Relaxed structures: WO3

In WO3, a fraction x of the O atoms was replaced by S. Every composition used one cell of 8 atoms with 6 of these sites, and the atoms and the lattice relaxed.

WO3 (Pm-3m), relaxed in r2SCAN (VASP):
{"group": "Pm-3m", "cell": {"a": 3.808}, "sites": [["O", "3d", 0, 0, 0.5], ["W", "1a", 0, 0, 0]]}

WO3 (Pm-3m), relaxed in SOGGA (VASP):
{"group": "Pm-3m", "cell": {"a": 3.804}, "sites": [["O", "3d", 0, 0, 0.5], ["W", "1a", 0, 0, 0]]}

WO3 (Pm-3m), relaxed in vdW-DF-C09 (SIESTA):
{"group": "Pm-3m", "cell": {"a": 3.815}, "sites": [["O", "3d", 0, 0, 0.5], ["W", "1a", 0, 0, 0]]}

WSO2 (P4/mmm), relaxed in r2SCAN (VASP):
{"group": "P4/mmm", "cell": {"a": 3.791, "c": 4.744}, "sites": [["O", "2f", 0, 0.5, 0], ["S", "1b", 0, 0, 0.5], ["W", "1a", 0, 0, 0]]}

WSO2 (P4/mmm), relaxed in PBEsol (VASP):
{"group": "P4/mmm", "cell": {"a": 3.79, "c": 4.725}, "sites": [["O", "2f", 0, 0.5, 0], ["S", "1b", 0, 0, 0.5], ["W", "1a", 0, 0, 0]]}

WSO2 (P4/mmm), relaxed in SOGGA (VASP):
{"group": "P4/mmm", "cell": {"a": 3.785, "c": 4.713}, "sites": [["O", "2f", 0, 0.5, 0], ["S", "1b", 0, 0, 0.5], ["W", "1a", 0, 0, 0]]}

WSO2 (P4/mmm), relaxed in vdW-DF-C09 (SIESTA):
{"group": "P4/mmm", "cell": {"a": 3.794, "c": 4.735}, "sites": [["O", "2f", 0, 0.5, 0], ["S", "1b", 0, 0, 0.5], ["W", "1a", 0, 0, 0]]}

WS2O (P4/mmm), relaxed in r2SCAN (VASP):
{"group": "P4/mmm", "cell": {"a": 4.689, "c": 3.784}, "sites": [["O", "1b", 0, 0, 0.5], ["S", "2f", 0, 0.5, 0], ["W", "1a", 0, 0, 0]]}

WS2O (P4/mmm), relaxed in PBEsol (VASP):
{"group": "P4/mmm", "cell": {"a": 4.668, "c": 3.783}, "sites": [["O", "1b", 0, 0, 0.5], ["S", "2f", 0, 0.5, 0], ["W", "1a", 0, 0, 0]]}

WS2O (P4/mmm), relaxed in SOGGA (VASP):
{"group": "P4/mmm", "cell": {"a": 4.655, "c": 3.778}, "sites": [["O", "1b", 0, 0, 0.5], ["S", "2f", 0, 0.5, 0], ["W", "1a", 0, 0, 0]]}

WS2O (P4/mmm), relaxed in vdW-DF-C09 (SIESTA):
{"group": "P4/mmm", "cell": {"a": 4.682, "c": 3.784}, "sites": [["O", "1b", 0, 0, 0.5], ["S", "2f", 0, 0.5, 0], ["W", "1a", 0, 0, 0]]}

W2S5O (I4/mmm), unstable to distortion according to a learned potential, relaxed in PBEsol (VASP):
{"group": "I4/mmm", "cell": {"a": 6.583, "c": 8.368}, "sites": [["O", "2a", 0, 0, 0], ["S", "2b", 0, 0, 0.5], ["S", "8f", 0.25, 0.25, 0.25], ["W", "4e", 0, 0, 0.2291]]}

W2S5O (I4/mmm), unstable to distortion according to a learned potential, relaxed in SOGGA (VASP):
{"group": "I4/mmm", "cell": {"a": 6.565, "c": 8.353}, "sites": [["O", "2a", 0, 0, 0], ["S", "2b", 0, 0, 0.5], ["S", "8f", 0.25, 0.25, 0.25], ["W", "4e", 0, 0, 0.2291]]}

W2S5O (I4/mmm), unstable to distortion according to a learned potential, relaxed in vdW-DF-C09 (SIESTA):
{"group": "I4/mmm", "cell": {"a": 6.604, "c": 8.384}, "sites": [["O", "2a", 0, 0, 0], ["S", "2b", 0, 0, 0.5], ["S", "8f", 0.25, 0.25, 0.25], ["W", "4e", 0, 0, 0.229]]}

WS3 (Pm-3m), relaxed in r2SCAN (VASP):
{"group": "Pm-3m", "cell": {"a": 4.661}, "sites": [["S", "3d", 0, 0, 0.5], ["W", "1a", 0, 0, 0]]}

WS3 (Pm-3m), relaxed in SOGGA (VASP):
{"group": "Pm-3m", "cell": {"a": 4.626}, "sites": [["S", "3d", 0, 0, 0.5], ["W", "1a", 0, 0, 0]]}

WS3 (Pm-3m), relaxed in vdW-DF-C09 (SIESTA):
{"group": "Pm-3m", "cell": {"a": 4.654}, "sites": [["S", "3d", 0, 0, 0.5], ["W", "1a", 0, 0, 0]]}
